Orthorhombic Re5Al from first principles

This crystal was modelled from Mn5Ga (Cmmm) by replacing Mn by Re, then replacing Ga by Al.

Structure relaxed by PBEsol in our DFT code. Also run on that structure: the hybrid HSE06 (VASP). Relaxed separately: the machine-learned potential SevenNet-l3i5.

Computing times, on virtual CPUs of a shared AMD EPYC server
Method | k-points | One run
PBEsol (our DFT code) | 10×10×9 | 40 s on 1 CPU
MS-B86bl (VASP) | 10×10×9 | not given
HSE06 (VASP) | 8×8×8 | not given
SevenNet-l3i5 | n/a | under 1 s on 1 CPU
One run is the wall time to compute the 6-atom cell from scratch, at fixed geometry with those k-points, plus any analysis of its bands, orbitals and charges, which differs between methods. HSE06 (VASP) takes its exact exchange from every second k-point along each axis.

HSE06 tends to make a metal's bands too wide and its moments too large, so a GGA is often nearer to measurement. The density of states is a broadened average over interpolated bands, and can be 20% or more from the value at the Fermi level itself.

The crystal is orthorhombic (Cmmm). Its primitive cell in JSON:
{"lattice_angstrom": [[4.2618, 3.9355, 0.0], [-5.7953, -0.2564, 0.0], [0.0, 0.0, 4.0124]], "species": ["Re", "Re", "Re", "Re", "Re", "Al"], "fractional": [[0.0, 0.0, 0.0], [0.6651, 0.3349, 0.0], [0.3349, 0.6651, 0.0], [0.8284, 0.1716, 0.5], [0.1716, 0.8284, 0.5], [0.5, 0.5, 0.5]]}

At 0 K, PBEsol finds no imaginary vibration at the zone centre, though SevenNet-l3i5 finds it unstable, with imaginary vibration in a supercell of 48 atoms (down to 58i cm⁻¹). In PBEsol it is unstable against its elements.

Formation energy (eV/atom): PBEsol gives 0.087, SevenNet-l3i5 gives −0.002
Volume per atom (Å³): PBEsol gives 14.52, SevenNet-l3i5 gives 15.02
Bulk modulus (GPa): PBEsol gives 320, SevenNet-l3i5 gives 298
Density of states at E_F (states/eV per atom): PBEsol gives 0.96, HSE06 gives 0.64

It has no band gap in PBEsol, and the states at the Fermi level are mainly Re d. It has none in HSE06 either. r2SCAN in our DFT code has no result, as it relaxes the crystal to another structure. The hybrid HSE06 in our DFT code has no result, as it relaxes the parent to another structure.